W3TiS2Se6 (P3m1)

This crystal was derived from W3MoS2Se6 (P3m1; itself made from WSe2 by substitution) by replacing Mo by Ti.

Method
PBE+D3(BJ): plane-wave DFT (GPAW), gave the structure

Computing times, on virtual CPUs of a shared server
Method | k-points | One run
PBE+D3(BJ) (GPAW) | 12×12×1 | 1.9 min on 6 CPUs
One run is the wall time to compute the 12-atom cell from scratch, at fixed geometry with those k-points, plus any analysis of its bands, orbitals and charges, which differs between methods.

The density of states is a broadened average over interpolated bands, and can be 20% or more from the value at the Fermi level itself. The formation energy's elemental references include the S8 molecule.

Properties
Method | Formation energy (eV/atom) | Volume per atom (Å³) | Density of states within 0.4 eV of E_F (states/eV per atom)
PBE+D3(BJ) | −0.747 | 19.40 | 0.16

It has no band gap in PBE+D3(BJ), and the states at the Fermi level are mainly Ti d and Se p.

Structure
{"space_group": "P3m1 (No. 156)", "abc_angstrom": [3.276, 3.276, 25.046], "angles": [90, 90, 120], "sites": [["S", "1b", 0.3333, 0.6667, 0.1912], ["S", "1a", 0, 0, 0.4377], ["Se", "1b", 0.3333, 0.6667, 0.5555], ["Se", "1a", 0, 0, 0.8078], ["Se", "1b", 0.3333, 0.6667, 0.6885], ["Se", "1a", 0, 0, 0.9424], ["Se", "1b", 0.3333, 0.6667, 0.0628], ["Se", "1a", 0, 0, 0.3094], ["Ti", "1a", 0, 0, 0.6219], ["W", "1b", 0.3333, 0.6667, 0.8752], ["W", "1a", 0, 0, 0.1305], ["W", "1b", 0.3333, 0.6667, 0.3771]]}